Relaxed structures: La2Pd4AuAl3

One point defect at a time was put into La2Pd4AuAl3: Au-on-Al antisite (5-fold site); Al-on-La antisite. The perfect cell has 40 atoms. Its lattice was held, and the atoms relaxed.

La2Pd4AuAl3 (P-4m2), relaxed in r2SCAN:
{"group": "P-4m2", "cell": {"a": 4.287, "c": 10.87}, "sites": [["Al", "1d", 0, 0, 0.5], ["Al", "2g", 0, 0.5, 0.883], ["Au", "1c", 0.5, 0.5, 0.5], ["La", "2g", 0, 0.5, 0.2554], ["Pd", "1a", 0, 0, 0], ["Pd", "1b", 0.5, 0.5, 0], ["Pd", "2g", 0, 0.5, 0.6539]]}

La2Pd4AuAl3 (P-4m2), relaxed in PBEsol:
{"group": "P-4m2", "cell": {"a": 4.145, "c": 11.28}, "sites": [["Al", "1d", 0, 0, 0.5], ["Al", "2g", 0, 0.5, 0.8786], ["Au", "1c", 0.5, 0.5, 0.5], ["La", "2g", 0, 0.5, 0.2581], ["Pd", "1a", 0, 0, 0], ["Pd", "1b", 0.5, 0.5, 0], ["Pd", "2g", 0, 0.5, 0.6571]]}

La2Pd4AuAl3 (P-4m2), relaxed in r2SCAN+SOC:
{"group": "P-4m2", "cell": {"a": 4.287, "c": 10.851}, "sites": [["Al", "1d", 0, 0, 0.5], ["Al", "2g", 0, 0.5, 0.8829], ["Au", "1c", 0.5, 0.5, 0.5], ["La", "2g", 0, 0.5, 0.2557], ["Pd", "1a", 0, 0, 0], ["Pd", "1b", 0.5, 0.5, 0], ["Pd", "2g", 0, 0.5, 0.6534]]}

A neutral Au-on-Al antisite (5-fold site) in La2Pd4AuAl3 (P-4m2), 40-atom cell, relaxed in r2SCAN:
40
Lattice="0 8.5743 0 -8.5743 0 0 4.2872 4.2872 10.87" pbc="T T T"
Pd 0 0.126 0.001
Pd 0 4.161 0.001
Pd -4.287 4.373 0.068
Pd -6.322 6.431 0.088
Pd -2.253 6.431 0.088
Pd -4.287 8.489 0.068
Al -6.448 4.258 1.297
Al -2.127 4.258 1.297
Al -6.448 8.604 1.297
Al -2.127 8.604 1.297
La -4.287 2.144 2.614
La 0 6.431 2.582
La -4.287 6.431 2.926
La 0 2.144 3.013
Pd -6.423 4.287 3.782
Pd -2.151 4.287 3.782
Pd -6.423 8.574 3.782
Pd -2.151 8.574 3.782
Au -6.015 2.144 5.432
Au -2.559 2.144 5.432
Al -4.287 4.205 5.449
Al 0 4.554 5.38
Al 0 8.307 5.38
Al -4.287 8.657 5.449
Au -1.93 6.431 5.457
Au 1.93 6.431 5.457
Pd 0 10.718 6.352
Pd -4.287 6.431 6.862
Pd 0 6.431 7.418
Pd -4.287 10.718 7.522
La -2.1 4.243 8.095
La 2.1 4.243 8.095
La -2.1 8.619 8.095
La 2.1 8.619 8.095
Au 0 10.718 9.071
Al -4.287 6.431 9.357
Al 0 6.431 9.862
Al -4.287 10.718 9.938
Pd -2.252 6.431 10.85
Pd 2.252 6.431 10.85

A neutral Au-on-Al antisite (5-fold site) in La2Pd4AuAl3 (P-4m2), 40-atom cell, relaxed in PBEsol:
40
Lattice="0 8.2901 0 -8.2901 0 0 4.1451 4.1451 11.2804" pbc="T T T"
Pd 0 0.094 0.025
Pd 0 4.051 0.025
Pd -4.145 4.224 0.054
Pd -6.119 6.218 0.076
Pd -2.171 6.218 0.076
Pd -4.145 8.212 0.054
Al -6.227 4.117 1.395
Al -2.064 4.117 1.395
Al -6.227 8.318 1.395
Al -2.064 8.318 1.395
La -4.145 2.073 2.742
La 0 6.218 2.692
La -4.145 6.218 3.022
La 0 2.073 3.167
Pd -6.213 4.157 3.888
Pd -2.077 4.157 3.888
Pd -6.213 8.278 3.888
Pd -2.077 8.278 3.888
Au -5.814 2.073 5.617
Au -2.476 2.073 5.617
Al 0 4.395 5.596
Al 0 8.04 5.596
Al -4.145 4.144 5.654
Au -1.945 6.218 5.669
Au 1.945 6.218 5.669
Al -4.145 8.291 5.654
Pd 0 10.363 6.683
Pd -4.145 6.218 7.27
Pd 0 6.218 7.642
Pd -4.145 10.363 7.75
La -2.033 4.101 8.388
La 2.033 4.101 8.388
La -2.033 8.334 8.388
La 2.033 8.334 8.388
Au 0 10.363 9.405
Al -4.145 6.218 9.755
Al 0 6.218 10.109
Al -4.145 10.363 10.187
Pd -2.146 6.218 11.279
Pd 2.146 6.218 11.279

A neutral Au-on-Al antisite (5-fold site) in La2Pd4AuAl3 (P-4m2), 40-atom cell, relaxed in r2SCAN+SOC:
40
Lattice="0 8.5747 0 -8.5747 0 0 4.2874 4.2874 10.8508" pbc="T T T"
Pd 0 0.127 0.001
Pd 0 4.16 0.001
Pd -4.287 4.379 0.064
Pd -6.319 6.431 0.083
Pd -2.255 6.431 0.083
Pd -4.287 8.483 0.064
Al -6.447 4.259 1.296
Al -2.128 4.259 1.296
Al -6.447 8.603 1.296
Al -2.128 8.603 1.296
La -4.287 2.144 2.613
La 0 6.431 2.577
La -4.287 6.431 2.933
La 0 2.144 3.015
Pd -6.422 4.289 3.781
Pd -2.152 4.289 3.781
Pd -6.422 8.574 3.781
Pd -2.152 8.574 3.781
Au -6.017 2.144 5.422
Au -2.557 2.144 5.422
Al -4.287 4.193 5.443
Al 0 4.566 5.369
Au -1.927 6.431 5.45
Au 1.927 6.431 5.45
Al 0 8.297 5.369
Al -4.287 8.669 5.443
Pd 0 10.718 6.334
Pd -4.287 6.431 6.837
Pd 0 6.431 7.408
Pd -4.287 10.718 7.504
La -2.095 4.239 8.077
La 2.095 4.239 8.077
La -2.095 8.624 8.077
La 2.095 8.624 8.077
Au 0 10.718 9.054
Al -4.287 6.431 9.33
Al 0 6.431 9.851
Al -4.287 10.718 9.919
Pd -2.255 6.431 10.831
Pd 2.255 6.431 10.831

A neutral Al-on-La antisite in La2Pd4AuAl3 (P-4m2), 40-atom cell, relaxed in r2SCAN:
40
Lattice="0 8.5743 0 -8.5743 0 0 4.2872 4.2872 10.87" pbc="T T T"
Pd -4.287 0.095 0.04
Pd -4.287 4.192 0.04
Pd -6.513 6.431 0.051
Pd -2.062 6.431 0.051
Al -6.473 4.23 1.259
Al -2.102 4.23 1.259
Al -6.473 8.631 1.259
Al -2.102 8.631 1.259
La -4.287 6.431 2.629
La -4.287 2.144 2.888
La 0 6.431 2.88
Al 0 2.144 3.447
Pd -6.668 4.127 3.699
Pd -1.907 4.127 3.699
Pd -6.668 8.735 3.699
Pd -1.907 8.735 3.699
Au -6.234 6.431 5.241
Au -2.34 6.431 5.241
Al -4.287 4.4 5.343
Al -4.287 8.461 5.343
Al 0 4.151 5.524
Al 0 8.71 5.524
Au -1.977 10.718 5.54
Au 1.977 10.718 5.54
Pd 0 6.431 6.836
Pd -4.287 10.718 6.929
Pd -4.287 6.431 7.191
Pd 0 10.718 7.409
La -2.162 4.296 8.07
La 2.162 4.296 8.07
La -2.162 8.566 8.07
La 2.162 8.566 8.07
Al 0 6.431 9.423
Al -4.287 10.718 9.473
Al -4.287 6.431 9.659
Al 0 10.718 9.833
Pd -2.094 6.431 10.785
Pd 2.094 6.431 10.785
Pd -4.287 8.615 10.82
Pd -4.287 12.821 10.82

A neutral Al-on-La antisite in La2Pd4AuAl3 (P-4m2), 40-atom cell, relaxed in PBEsol:
40
Lattice="0 8.2901 0 -8.2901 0 0 4.1451 4.1451 11.2804" pbc="T T T"
Pd -4.145 0.07 0.05
Pd -4.145 4.075 0.05
Pd -6.264 6.218 0.086
Pd -2.026 6.218 0.086
Al -6.272 4.057 1.386
Al -2.018 4.057 1.386
Al -6.272 8.378 1.386
Al -2.018 8.378 1.386
La -4.145 6.218 2.761
La -4.145 2.073 3.006
La 0 6.218 2.996
Al 0 2.073 3.379
Pd -6.48 3.959 3.832
Pd -1.81 3.959 3.832
Pd -6.48 8.476 3.832
Pd -1.81 8.476 3.832
Au -6.057 6.218 5.437
Au -2.233 6.218 5.437
Al -4.145 4.217 5.538
Al -4.145 8.218 5.538
Al 0 4.033 5.718
Al 0 8.403 5.718
Au -2.03 10.363 5.757
Au 2.03 10.363 5.757
Pd 0 6.218 7.159
Pd -4.145 6.218 7.431
Pd -4.145 10.363 7.387
Pd 0 10.363 7.593
La -2.082 4.148 8.349
La 2.082 4.148 8.349
La -2.082 8.287 8.349
La 2.082 8.287 8.349
Al 0 6.218 9.768
Al -4.145 6.218 9.903
Al -4.145 10.363 9.882
Al 0 10.363 10.073
Pd -4.145 4.138 11.235
Pd -2.043 6.218 11.18
Pd 2.043 6.218 11.18
Pd -4.145 8.297 11.235

A neutral Al-on-La antisite in La2Pd4AuAl3 (P-4m2), 40-atom cell, relaxed in r2SCAN+SOC:
40
Lattice="0 8.5747 0 -8.5747 0 0 4.2874 4.2874 10.8508" pbc="T T T"
Pd -4.287 0.101 0.041
Pd -4.287 4.186 0.041
Pd -6.522 6.431 0.049
Pd -2.053 6.431 0.049
Al -6.475 4.23 1.258
Al -2.1 4.23 1.258
Al -6.475 8.632 1.258
Al -2.1 8.632 1.258
La -4.287 6.431 2.621
La -4.287 2.144 2.896
La 0 6.431 2.891
Al 0 2.144 3.451
Pd -6.656 4.131 3.7
Pd -1.919 4.131 3.7
Pd -6.656 8.732 3.7
Pd -1.919 8.732 3.7
Au -6.226 6.431 5.235
Au -2.349 6.431 5.235
Al -4.287 4.413 5.332
Al -4.287 8.449 5.332
Al 0 4.144 5.515
Al 0 8.718 5.515
Au -1.954 10.718 5.532
Au 1.954 10.718 5.532
Pd 0 6.431 6.806
Pd -4.287 10.718 6.882
Pd -4.287 6.431 7.184
Pd 0 10.718 7.413
La -2.163 4.297 8.049
La 2.163 4.297 8.049
La -2.163 8.565 8.049
La 2.163 8.565 8.049
Al 0 6.431 9.395
Al -4.287 10.718 9.435
Al -4.287 6.431 9.65
Al 0 10.718 9.831
Pd -2.09 6.431 10.766
Pd 2.09 6.431 10.766
Pd -4.287 8.622 10.796
Pd -4.287 12.815 10.796
